Crystal record: SrAg2SiSSe3 (P1)

The starting structure is a calculated one from the Open Quantum Materials Database.

Method
We optimised the atoms and lattice with plane-wave r2SCAN in our DFT code. We then ran G0W0@r2SCAN (VASP) on the result. For comparison we relaxed it with PBEsol (our DFT code).

Computing times, on virtual CPUs of a shared AMD EPYC server
Method | k-points | One run
r2SCAN (our DFT code) | 7×7×7 | 3.6 min on 2 CPUs
PBEsol (our DFT code) | 7×7×7 | 3.7 min on 1 CPU
r2SCAN+SOC (our DFT code) | 7×7×7 | 2.1 min on 6 CPUs
OFR2 (VASP) | 7×7×7 | not given
DD-RSH-CAM+SOC (our DFT code) | 4×4×4 | 6.8 min on 8 CPUs
HSE06 (our DFT code) | 7×7×7 | 95 s on 12 CPUs
G0W0@r2SCAN (VASP) | 3×2×2 | not given
evGW@r2SCAN (VASP) | 3×2×2 | not given
One run is the wall time to compute the 8-atom cell from scratch, at fixed geometry with those k-points, plus any analysis of its bands, orbitals and charges, which differs between methods. One run of DD-RSH-CAM+SOC (our DFT code) leaves out the run for its permittivity.

The G0W0@r2SCAN k-mesh misses a band edge, which was reached by a step of 0.47 eV along the r2SCAN bands. The formation energy's elemental references include the S8 molecule.

Properties
Property | r2SCAN | G0W0@r2SCAN | PBEsol
Band gap (eV) | 0.72 | 1.34 | 0.16
Formation energy (eV/atom) | −0.914 | n/a | −0.765
Volume per atom (Å³) | 24.38 | n/a | 23.37
Harmonic-mean electron mass (m_e) | 0.232 | n/a | n/a
Harmonic-mean hole mass (m_e) | 0.37 | n/a | n/a
Highest TO phonon at Γ (cm⁻¹) | 494 | n/a | 486

In r2SCAN the gap is indirect; the valence edge is mainly Se p and Ag d. evGW@r2SCAN tends to overestimate gaps. The self-consistent evGW@r2SCAN in the program VASP gives a band gap of 1.55 eV.

Stability
At 0 K, r2SCAN finds no imaginary vibration at the zone centre.

Structure
The crystal is triclinic (P1). Its primitive cell in fractional coordinates:
a, b, c = 6.282, 6.347, 6.37 Å; α, β, γ = 103.78°, 111.5°, 112.9°
Si 0.5148 0.6961 0.1854
S 0.8658 0.715 0.2002
Se 0.1303 0.348 0.838
Se 0.5047 0.045 0.159
Se 0.5122 0.6734 0.5369
Sr 0.505 0.1989 0.6862
Ag 0.0038 0.0069 0.0067
Ag 0.0033 0.4063 0.377